YScSb2 (Pmmn)

The starting structure is a calculated one from the Alexandria database (agm005671568).

We optimised the atoms and lattice with plane-wave r2SCAN in our DFT code, keeping the symmetry. For comparison we relaxed it with PBEsol (our DFT code) and the machine-learned potential PET-MAD-S 1.6.

Computing times, on virtual CPUs of a shared AMD EPYC server
Method | k-points | One run
r2SCAN (our DFT code) | 9×6×5 | 64 s on 1 CPU
r2SCAN (VASP) | 9×6×5 | not given
PBEsol (our DFT code) | 9×6×5 | 48 s on 1 CPU
r2SCAN+rVV10 (our DFT code) | 9×6×5 | 43 s on 1 CPU
MGGAC (VASP) | 9×6×5 | not given
HSE06 (our DFT code) | 9×6×5 | 74 s on 8 CPUs
PET-MAD-S 1.6 | n/a | under 1 s on 1 CPU
One run is the wall time to compute the 8-atom cell from scratch, at fixed geometry with those k-points, plus any analysis of its bands, orbitals and charges, which differs between methods.

The density of states is a broadened average over interpolated bands, and can be 20% or more from the value at the Fermi level itself.

The crystal is orthorhombic (Pmmn). Its primitive cell in extended XYZ format, in Å:
8
Lattice="4.271 0 0 0 6.073 0 0 0 8.544" pbc="T T T"
Sc 0 0 5.331
Sc 2.135 3.037 3.213
Y 0 0 1.088
Y 2.135 3.037 7.456
Sb 0 3.037 1.157
Sb 2.135 0 7.387
Sb 0 3.037 5.24
Sb 2.135 0 3.304

Property | r2SCAN | PBEsol | PET-MAD-S 1.6
Formation energy (eV/atom) | −1.261 | −1.084 | −1.257
Volume per atom (Å³) | 27.70 | 26.55 | 27.68
Bulk modulus (GPa) | n/a | 69 | 62
Density of states at E_F (states/eV per atom) | 0.12 | 0.16 | n/a
Shear modulus (GPa) | n/a | 37 | 36
Debye temperature from elasticity (K) | n/a | 278 | 274
Highest phonon at Γ (cm⁻¹) | n/a | 219 | 203

It has no band gap in r2SCAN, and the states at the Fermi level are mainly Sb p, Sc d and Y d. It has none in HSE06 either.

At 0 K, PBEsol finds no imaginary vibration at the zone centre.